Crystal record: AgCd2AlTe4 (P1)

AgCd2AlTe4 was built from AgCd2AlTe4 (Pmm2; itself made from MgCdTe2 by substitution) by rearranging the Ag and Cd atoms into a pattern of space group P1.

We optimised the atoms and lattice with plane-wave r2SCAN in our DFT code. We then ran the hybrid HSE06 (our DFT code) on the result. For comparison we relaxed it with PBEsol (our DFT code).

Computing times, on virtual CPUs of a shared Intel Xeon (Granite Rapids) server
Method | k-points | One run
r2SCAN (our DFT code) | 4×4×3 | 3.4 min on 8 CPUs
r2SCAN (VASP) | 4×4×3 | not given
PBEsol (our DFT code) | 4×4×3 | 3.1 min on 4 CPUs
HSE06 (our DFT code) | 2×2×2 | 6.2 min on 4 CPUs
One run is the wall time to compute the 16-atom cell from scratch, at fixed geometry with those k-points, plus any analysis of its bands, orbitals and charges, which differs between methods.

Spin-orbit coupling is left out of the properties listed below, though the crystal holds Te.

The crystal is triclinic (P1). Its primitive cell in POSCAR format:
AgCd2AlTe4
1.0
-4.5099 -0.0026 -6.464
4.513 -0.0022 -6.4662
-0.0005 -9.0847 -0.0034
Al Ag Cd Te
2 2 4 8
Direct
0.483 0.9915 0.4962
0.9958 0.4885 0.4973
0.4927 0.0046 0.0004
0.497 0.5009 0.2603
0.0228 0.5128 0.0047
0.0105 0.003 0.2489
0.4901 0.4976 0.748
0.0026 0.9971 0.7468
0.387 0.8734 0.2575
0.875 0.3861 0.2594
0.8697 0.8892 0.0002
0.3934 0.3739 0.0062
0.383 0.879 0.7403
0.8791 0.3839 0.7403
0.8577 0.8603 0.4969
0.3606 0.3582 0.4967

Property | Method and value
Band gap (eV) | r2SCAN gives 0.63, HSE06 gives 1.00, PBEsol gives 0.20
Formation energy (eV/atom) | r2SCAN gives −0.466, PBEsol gives −0.306
Volume per atom (Å³) | r2SCAN gives 33.12, PBEsol gives 32.12
Harmonic-mean electron mass (m_e) | r2SCAN gives 0.114

In r2SCAN the gap is nearly direct in this ordered cell; the valence edge is mainly Te p.

At 0 K, the machine-learned potential MACE-MPA-0 finds no imaginary vibration in a supercell of 64 atoms. In r2SCAN another ordering, of space group Pm, lies 6 meV/atom lower.